Pb2CaMoO6 (Fm-3m)

This crystal was derived from Ba2CaMoO6 (Fm-3m) by replacing Ba by Pb.

How was it computed?
VASP relaxed the cell in PBEsol, with PBE PAW potentials (O, Ca_sv, Mo_sv, Pb_d), a 520 eV cutoff, Gaussian smearing of 0.02 eV. That geometry also served for the hybrid HSE06@PBE (GPAW). A copy was also relaxed with the machine-learned potential PET-MAD-S 1.6.

Computing times, on virtual CPUs of a shared server
Method | k-points | One run
PBEsol (VASP) | 6×6×6 | not given
SCAN (VASP) | 6×6×6 | not given
HSE06@PBE (GPAW) | 3×3×3 | 1.7 min on 4 CPUs
PET-MAD-S 1.6 | n/a | under 1 s on 1 CPU
One run is the wall time to compute the 10-atom cell from scratch, at fixed geometry with those k-points, plus any analysis of its bands, orbitals and charges, which differs between methods.

A machine-learned potential finds that this structure, once disturbed, distorts and gains at least 90 meV per atom. Spin-orbit coupling is left out of the properties listed below, though the crystal holds Pb.

What does the calculation predict?
Property | Method and value
Band gap (eV) | PBEsol gives 1.73, HSE06@PBE gives 3.50
Formation energy (eV/atom) | PBEsol gives −1.894
Volume per atom (Å³) | PBEsol gives 14.02, PET-MAD-S 1.6 gives 14.17
Harmonic-mean electron mass (m_e) | PBEsol gives 0.680
Mean electronic permittivity | PBEsol gives 7.35

In PBEsol the gap is nearly direct; the valence edge is mainly O p; the conduction edge is mainly Mo d.

What is known of its stability?
At 0 K, PBEsol finds it unstable, with imaginary vibration at the zone centre (down to 200i cm⁻¹).

Where are the atoms?
data_Pb2CaMoO6
_symmetry_space_group_name_H-M 'Fm-3m'
_symmetry_Int_Tables_number 225
_cell_length_a 8.247
_cell_length_b 8.247
_cell_length_c 8.247
_cell_angle_alpha 90
_cell_angle_beta 90
_cell_angle_gamma 90
loop_
_atom_site_label
_atom_site_fract_x
_atom_site_fract_y
_atom_site_fract_z
O1 0 0 0.2688
Ca1 0 0 0
Mo1 0 0 0.5
Pb1 0.25 0.25 0.25